Relaxed structures: Rb4SSe

The amount of Cl in Rb4SSe was varied, by putting it in place of one S atom in cells of 48 and 24 atoms. In each cell the atoms and the lattice relaxed.

Rb4SSe (P4/mmm), relaxed in MS1 (VASP):
{"group": "P4/mmm", "cell": {"a": 5.639, "c": 7.989}, "sites": [["Rb", "4i", 0, 0.5, 0.2568], ["S", "1d", 0.5, 0.5, 0.5], ["Se", "1a", 0, 0, 0]]}

Cl substituting for S in Rb4SSe (P4/mmm), 12.5% Cl, spin-polarized, relaxed in r2SCAN (our DFT code):
{"group": "I4/mmm", "cell": {"a": 15.89, "c": 15.894}, "sites": [["Cl", "2b", 0, 0, 0.5], ["Rb", "16m", 0.1246, 0.1246, 0.1207], ["Rb", "16m", 0.1306, 0.1306, 0.3744], ["Rb", "32o", 0.1238, 0.3754, 0.1211], ["S", "2a", 0, 0, 0], ["S", "4c", 0, 0.5, 0], ["S", "8h", 0.2497, 0.2497, 0], ["Se", "16n", 0, 0.2497, 0.2503]]}

Cl substituting for S in Rb4SSe (P4/mmm), 12.5% Cl, spin-polarized, relaxed in PBEsol (our DFT code):
{"group": "I4/mmm", "cell": {"a": 15.695, "c": 15.696}, "sites": [["Cl", "2b", 0, 0, 0.5], ["Rb", "16m", 0.1246, 0.1246, 0.1208], ["Rb", "16m", 0.1307, 0.1307, 0.3743], ["Rb", "32o", 0.1238, 0.3754, 0.1212], ["S", "2a", 0, 0, 0], ["S", "4c", 0, 0.5, 0], ["S", "8h", 0.2497, 0.2497, 0], ["Se", "16n", 0, 0.2497, 0.2504]]}

Cl substituting for S in Rb4SSe (P4/mmm), 25% Cl, relaxed in r2SCAN (our DFT code):
{"group": "I4/mmm", "cell": {"a": 11.299, "c": 15.944}, "sites": [["Cl", "2b", 0, 0, 0.5], ["Rb", "16n", 0, 0.2464, 0.12], ["Rb", "16n", 0, 0.2612, 0.3739], ["S", "2a", 0, 0, 0], ["S", "4c", 0, 0.5, 0], ["Se", "8f", 0.25, 0.25, 0.25]]}

Cl substituting for S in Rb4SSe (P4/mmm), 25% Cl, relaxed in PBEsol (our DFT code):
{"group": "I4/mmm", "cell": {"a": 11.165, "c": 15.754}, "sites": [["Cl", "2b", 0, 0, 0.5], ["Rb", "16n", 0, 0.2463, 0.1201], ["Rb", "16n", 0, 0.2616, 0.3737], ["S", "2a", 0, 0, 0], ["S", "4c", 0, 0.5, 0], ["Se", "8f", 0.25, 0.25, 0.25]]}

Cl substituting for S in Rb4SSe (P4/mmm), 25% Cl, relaxed in MS1 (VASP):
{"group": "I4/mmm", "cell": {"a": 11.413, "c": 16.102}, "sites": [["Cl", "2b", 0, 0, 0.5], ["Rb", "16n", 0, 0.2462, 0.12], ["Rb", "16n", 0, 0.262, 0.3736], ["S", "2a", 0, 0, 0], ["S", "4c", 0, 0.5, 0], ["Se", "8f", 0.25, 0.25, 0.25]]}
